Relaxed structures: In2F3

Biaxial strain was applied to In2F3 in the (001) plane. Positive strain is tensile. The atoms and the rest of the lattice relaxed, so that the only stress is the imposed one.

In2F3 (C2/m), relaxed in HSE06 (VASP):
{"group": "C2/m", "cell": {"a": 15.655, "b": 4.312, "c": 6.001, "beta": 112.4}, "sites": [["F", "4i", 0.0613, 0.5, 0.8107], ["F", "4i", 0.0846, 0, 0.5271], ["F", "4i", 0.1892, 0, 0.0065], ["In", "4i", 0.0348, 0, 0.8186], ["In", "4i", 0.2333, 0.5, 0.2607]]}

In2F3 (C2/m), relaxed in PBEsol (VASP):
{"group": "C2/m", "cell": {"a": 15.245, "b": 4.309, "c": 5.91, "beta": 111.62}, "sites": [["F", "4i", 0.0673, 0.5, 0.311], ["F", "4i", 0.0867, 0, 0.6442], ["F", "4i", 0.1943, 0, 0.3684], ["In", "4i", 0.0377, 0, 0.2503], ["In", "4i", 0.2319, 0.5, 0.1995]]}

In2F3 (C2/m), -0.75% biaxial strain in the (001) plane, relaxed in HSE06 (VASP):
{"group": "C2/m", "cell": {"a": 15.566, "b": 4.28, "c": 6.038, "beta": 112.42}, "sites": [["F", "4i", 0.06, 0.5, 0.3138], ["F", "4i", 0.085, 0, 0.6406], ["F", "4i", 0.1894, 0, 0.3721], ["In", "4i", 0.0341, 0, 0.2494], ["In", "4i", 0.2358, 0.5, 0.208]]}

In2F3 (C2/m), -0.75% biaxial strain in the (001) plane, relaxed in PBEsol (VASP):
{"group": "C2/m", "cell": {"a": 15.13, "b": 4.276, "c": 5.946, "beta": 111.49}, "sites": [["F", "4i", 0.0662, 0.5, 0.3142], ["F", "4i", 0.0871, 0, 0.6427], ["F", "4i", 0.1947, 0, 0.369], ["In", "4i", 0.0369, 0, 0.2489], ["In", "4i", 0.2334, 0.5, 0.2008]]}

In2F3 (C2/m), -0.75% biaxial strain in the (001) plane, relaxed in r2SCAN (VASP):
{"group": "C2/m", "cell": {"a": 15.078, "b": 4.251, "c": 6.029, "beta": 112.65}, "sites": [["F", "4i", 0.0616, 0.5, 0.3238], ["F", "4i", 0.0883, 0, 0.6429], ["F", "4i", 0.1943, 0, 0.377], ["In", "4i", 0.0345, 0, 0.2488], ["In", "4i", 0.233, 0.5, 0.2012]]}

In2F3 (C2/m), +0.75% biaxial strain in the (001) plane, relaxed in HSE06 (VASP):
{"group": "C2/m", "cell": {"a": 15.659, "b": 4.345, "c": 5.959, "beta": 111.62}, "sites": [["F", "4i", 0.063, 0.5, 0.8163], ["F", "4i", 0.0841, 0, 0.5243], ["F", "4i", 0.189, 0, 0.006], ["In", "4i", 0.0356, 0, 0.8185], ["In", "4i", 0.2298, 0.5, 0.257]]}

In2F3 (C2/m), +0.75% biaxial strain in the (001) plane, relaxed in PBEsol (VASP):
{"group": "C2/m", "cell": {"a": 15.361, "b": 4.341, "c": 5.872, "beta": 111.79}, "sites": [["F", "4i", 0.0687, 0.5, 0.3083], ["F", "4i", 0.0863, 0, 0.6459], ["F", "4i", 0.1939, 0, 0.368], ["In", "4i", 0.0385, 0, 0.2518], ["In", "4i", 0.2298, 0.5, 0.1977]]}

In2F3 (C2/m), +0.75% biaxial strain in the (001) plane, relaxed in r2SCAN (VASP):
{"group": "C2/m", "cell": {"a": 15.301, "b": 4.316, "c": 5.964, "beta": 112.91}, "sites": [["F", "4i", 0.0635, 0.5, 0.8082], ["F", "4i", 0.0875, 0, 0.5296], ["F", "4i", 0.1935, 0, 0.0111], ["In", "4i", 0.0358, 0, 0.8201], ["In", "4i", 0.2302, 0.5, 0.2615]]}

In2F3 (C2/m), +1.5% biaxial strain in the (001) plane, relaxed in HSE06 (VASP):
{"group": "C2/m", "cell": {"a": 15.654, "b": 4.377, "c": 5.916, "beta": 110.81}, "sites": [["F", "4i", 0.0649, 0.5, 0.8214], ["F", "4i", 0.0837, 0, 0.5207], ["F", "4i", 0.1889, 0, 0.005], ["In", "4i", 0.0366, 0, 0.8185], ["In", "4i", 0.2257, 0.5, 0.253]]}

In2F3 (C2/m), +1.5% biaxial strain in the (001) plane, relaxed in PBEsol (VASP):
{"group": "C2/m", "cell": {"a": 15.475, "b": 4.373, "c": 5.832, "beta": 111.97}, "sites": [["F", "4i", 0.0701, 0.5, 0.3058], ["F", "4i", 0.0858, 0, 0.6481], ["F", "4i", 0.1936, 0, 0.3679], ["In", "4i", 0.0394, 0, 0.2533], ["In", "4i", 0.2273, 0.5, 0.1952]]}

In2F3 (C2/m), +1.5% biaxial strain in the (001) plane, relaxed in r2SCAN (VASP):
{"group": "C2/m", "cell": {"a": 15.316, "b": 4.348, "c": 5.927, "beta": 112.22}, "sites": [["F", "4i", 0.065, 0.5, 0.8134], ["F", "4i", 0.087, 0, 0.5269], ["F", "4i", 0.1932, 0, 0.0107], ["In", "4i", 0.0366, 0, 0.8201], ["In", "4i", 0.2278, 0.5, 0.259]]}

In2F3 (C2/m), +1.5% biaxial strain in the (001) plane, other dimensions held, relaxed in HSE06 (VASP):
{"group": "C2/m", "cell": {"a": 15.774, "b": 4.377, "c": 6.014, "beta": 111.65}, "sites": [["F", "4i", 0.0618, 0.5, 0.8182], ["F", "4i", 0.0833, 0, 0.5253], ["F", "4i", 0.1878, 0, 0.0041], ["In", "4i", 0.0351, 0, 0.8176], ["In", "4i", 0.2306, 0.5, 0.2541]]}

In2F3 (C2/m), +1.5% biaxial strain in the (001) plane, other dimensions held, relaxed in PBEsol (VASP):
{"group": "C2/m", "cell": {"a": 15.475, "b": 4.373, "c": 5.922, "beta": 111.92}, "sites": [["F", "4i", 0.0682, 0.5, 0.3033], ["F", "4i", 0.0854, 0, 0.6435], ["F", "4i", 0.1927, 0, 0.3672], ["In", "4i", 0.0381, 0, 0.2518], ["In", "4i", 0.23, 0.5, 0.2016]]}

In2F3 (C2/m), +1.5% biaxial strain in the (001) plane, other dimensions held, relaxed in r2SCAN (VASP):
{"group": "C2/m", "cell": {"a": 15.389, "b": 4.348, "c": 6.01, "beta": 112.82}, "sites": [["F", "4i", 0.0628, 0.5, 0.8114], ["F", "4i", 0.0867, 0, 0.5301], ["F", "4i", 0.1924, 0, 0.0092], ["In", "4i", 0.0354, 0, 0.8191], ["In", "4i", 0.2304, 0.5, 0.2585]]}
